Relaxed structures: In2PbMnCl6

In In2PbMnCl6, every Mn atom was replaced by Mg, Fe or Zn. Each began in the structure of In2PbMnCl6, and the atoms and the lattice relaxed within its symmetry.

In2PbMnCl6 (R-3), spin-polarized, relaxed in PBEsol (VASP):
{"group": "R-3", "cell": {"a": 7.515, "c": 17.129}, "sites": [["Cl", "18f", 0.0382, 0.4388, 0.2514], ["In", "6c", 0, 0, 0.275], ["Mn", "3b", 0, 0, 0.5], ["Pb", "3a", 0, 0, 0]]}

In2PbMgCl6 (R-3), relaxed in PBEsol (VASP):
{"group": "R-3", "cell": {"a": 7.527, "c": 17.109}, "sites": [["Cl", "18f", 0.0382, 0.438, 0.2521], ["In", "6c", 0, 0, 0.2741], ["Mg", "3b", 0, 0, 0.5], ["Pb", "3a", 0, 0, 0]]}

In2PbZnCl6 (R-3), relaxed in PBEsol (VASP):
{"group": "R-3", "cell": {"a": 7.49, "c": 16.868}, "sites": [["Cl", "18f", 0.0404, 0.4428, 0.2511], ["In", "6c", 0, 0, 0.2726], ["Pb", "3a", 0, 0, 0], ["Zn", "3b", 0, 0, 0.5]]}

In2PbZnCl6 (R-3), held on the lattice of In2PbMnCl6, relaxed in r2SCAN (VASP):
{"group": "R-3", "cell": {"a": 7.63, "c": 17.321}, "sites": [["Cl", "18f", 0.0404, 0.453, 0.2509], ["In", "6c", 0, 0, 0.277], ["Pb", "3a", 0, 0, 0], ["Zn", "3b", 0, 0, 0.5]]}

In2PbZnCl6 (R-3), held on the lattice of In2PbMnCl6, relaxed in PBEsol (VASP):
{"group": "R-3", "cell": {"a": 7.515, "c": 17.13}, "sites": [["Cl", "18f", 0.0399, 0.4456, 0.2507], ["In", "6c", 0, 0, 0.2764], ["Pb", "3a", 0, 0, 0], ["Zn", "3b", 0, 0, 0.5]]}
